Crystal record: Sc2Ni3C6 (Cmmm)

The starting structure is that of Tb2Ni3B6 (Cmmm), with Tb replaced by Sc, and B replaced by C.

VASP relaxed the atoms and the lattice in PBE, with PBE PAW potentials (C, Sc_sv, Ni_pv), a 520 eV cutoff, Gaussian smearing of 0.1 eV and 5×5×7 k-points along the computed cell's own vectors. The spins are collinear and spin–orbit coupling is left out, so no moment has an orbital part. An atom's moment is the part within a sphere round it, so the atoms' moments needn't add up to the cell's.

Computing times, on virtual CPUs of a shared Intel Xeon server
Method | k-points | Work | Runs | Total CPU time
PBE (VASP) | 5×5×7 | 1 cell of 11 atoms, relaxed | 8 | 3.1 h
A total includes any relaxation, mostly from another method's geometry, and further runs for band edges, spin states, other properties or references, whose cells and meshes can differ.

A machine-learned potential finds that the relaxed structure, once disturbed, distorts and gains about 89 meV per atom or more. The PBE formation energy is against the pure elements, each relaxed by the same method, and has no fitted corrections. In a test on known compounds, such values lay typically 0.05 eV per atom from measured enthalpies, and over 0.18 in one case of ten.

The crystal is orthorhombic (Cmmm). Its 11-atom cell in extended XYZ format, in Å:
11
Lattice="3.5247 -3.8989 0 3.5247 3.8989 0 0 0 3.498" pbc="T T T"
C 1.64 -1.225 1.749
C 5.409 1.225 1.749
C 1.64 1.225 1.749
C 5.409 -1.225 1.749
C 2.767 0 1.749
C 4.283 0 1.749
Sc 3.525 1.787 0
Sc 3.525 -1.787 0
Ni 0 0 1.749
Ni 1.67 0 0
Ni 5.38 0 0

Spin moments in μB, in the same order of atoms:
PBE: 0.00 0.00 0.00 0.00 0.00 0.00 0.00 0.00 0.00 0.00 0.00

Property | Method and value
Net spin moment of the 11-atom cell | PBE gives 0.00 μB
Formation energy | PBE gives 0.265 eV/atom
Volume | PBE gives 8.74 Å³ per atom

In PBE the state given has no atom with a moment of 0.1 μB or more, and no gap or one of under 0.1 eV. Its spins started with sizes of 1.5 μB on Ni. The crystal was first relaxed from a start with parallel spins, and two other patterns of signs were then tried at that geometry. Both ended with much the same moments as the first. An order that wasn't tried may lie lower. The relaxation kept the symmetry of the atoms and their starting spins. Any distortions of under 0.02 Å were then averaged out.

As the formation energy is positive, the crystal is unstable against its elements in this method.